Relaxed structures: Ag2O

Biaxial strain was applied to Ag2O in the (001) plane. Positive strain is tensile. The atoms and the rest of the lattice relaxed, so that the only stress is the imposed one.

Ag2O (Pn-3m), relaxed in LDA (CP2K):
{"group": "Pn-3m", "origin": 2, "cell": {"a": 4.672}, "sites": [["Ag", "4c", 0, 0, 0.5], ["O", "2a", 0.25, 0.25, 0.25]]}

Ag2O (Pn-3m), -1.6% biaxial strain in the (001) plane, relaxed in PBEsol (VASP):
{"group": "P4_2/nnm", "origin": 2, "cell": {"a": 4.628, "c": 4.85}, "sites": [["Ag", "4f", 0, 0, 0], ["O", "2b", 0.25, 0.75, 0.75]]}

Ag2O (Pn-3m), -1.6% biaxial strain in the (001) plane, relaxed in LDA (CP2K):
{"group": "P4_2/nnm", "origin": 2, "cell": {"a": 4.597, "c": 4.82}, "sites": [["Ag", "4f", 0, 0, 0], ["O", "2b", 0.25, 0.75, 0.75]]}

Ag2O (Pn-3m), -0.8% biaxial strain in the (001) plane, relaxed in PBEsol (VASP):
{"group": "P4_2/nnm", "origin": 2, "cell": {"a": 4.666, "c": 4.777}, "sites": [["Ag", "4f", 0, 0, 0], ["O", "2b", 0.25, 0.75, 0.75]]}

Ag2O (Pn-3m), -0.8% biaxial strain in the (001) plane, relaxed in LDA (CP2K):
{"group": "P4_2/nnm", "origin": 2, "cell": {"a": 4.634, "c": 4.747}, "sites": [["Ag", "4f", 0, 0, 0], ["O", "2b", 0.25, 0.75, 0.75]]}

Ag2O (Pn-3m), +0.8% biaxial strain in the (001) plane, relaxed in PBEsol (VASP):
{"group": "P4_2/nnm", "origin": 2, "cell": {"a": 4.741, "c": 4.63}, "sites": [["Ag", "4f", 0, 0, 0], ["O", "2b", 0.25, 0.75, 0.75]]}

Ag2O (Pn-3m), +0.8% biaxial strain in the (001) plane, relaxed in LDA (CP2K):
{"group": "P4_2/nnm", "origin": 2, "cell": {"a": 4.709, "c": 4.596}, "sites": [["Ag", "4f", 0, 0, 0], ["O", "2b", 0.25, 0.75, 0.75]]}

Ag2O (Pn-3m), +1.6% biaxial strain in the (001) plane, relaxed in PBEsol (VASP):
{"group": "P4_2/nnm", "origin": 2, "cell": {"a": 4.779, "c": 4.556}, "sites": [["Ag", "4f", 0, 0, 0], ["O", "2b", 0.25, 0.75, 0.75]]}

Ag2O (Pn-3m), +1.6% biaxial strain in the (001) plane, relaxed in r2SCAN (VASP):
{"group": "P4_2/nnm", "origin": 2, "cell": {"a": 4.83, "c": 4.604}, "sites": [["Ag", "4f", 0, 0, 0], ["O", "2b", 0.25, 0.75, 0.75]]}

Ag2O (Pn-3m), +1.6% biaxial strain in the (001) plane, relaxed in LDA (CP2K):
{"group": "P4_2/nnm", "origin": 2, "cell": {"a": 4.746, "c": 4.522}, "sites": [["Ag", "4f", 0, 0, 0], ["O", "2b", 0.25, 0.75, 0.75]]}

Ag2O (Pn-3m), +1.6% biaxial strain in the (001) plane, other dimensions held, relaxed in PBEsol (VASP):
{"group": "P4_2/nnm", "origin": 2, "cell": {"a": 4.779, "c": 4.703}, "sites": [["Ag", "4f", 0, 0, 0], ["O", "2b", 0.25, 0.75, 0.75]]}

Ag2O (Pn-3m), +1.6% biaxial strain in the (001) plane, other dimensions held, relaxed in LDA (CP2K):
{"group": "P4_2/nnm", "origin": 2, "cell": {"a": 4.746, "c": 4.672}, "sites": [["Ag", "4f", 0, 0, 0], ["O", "2b", 0.25, 0.75, 0.75]]}
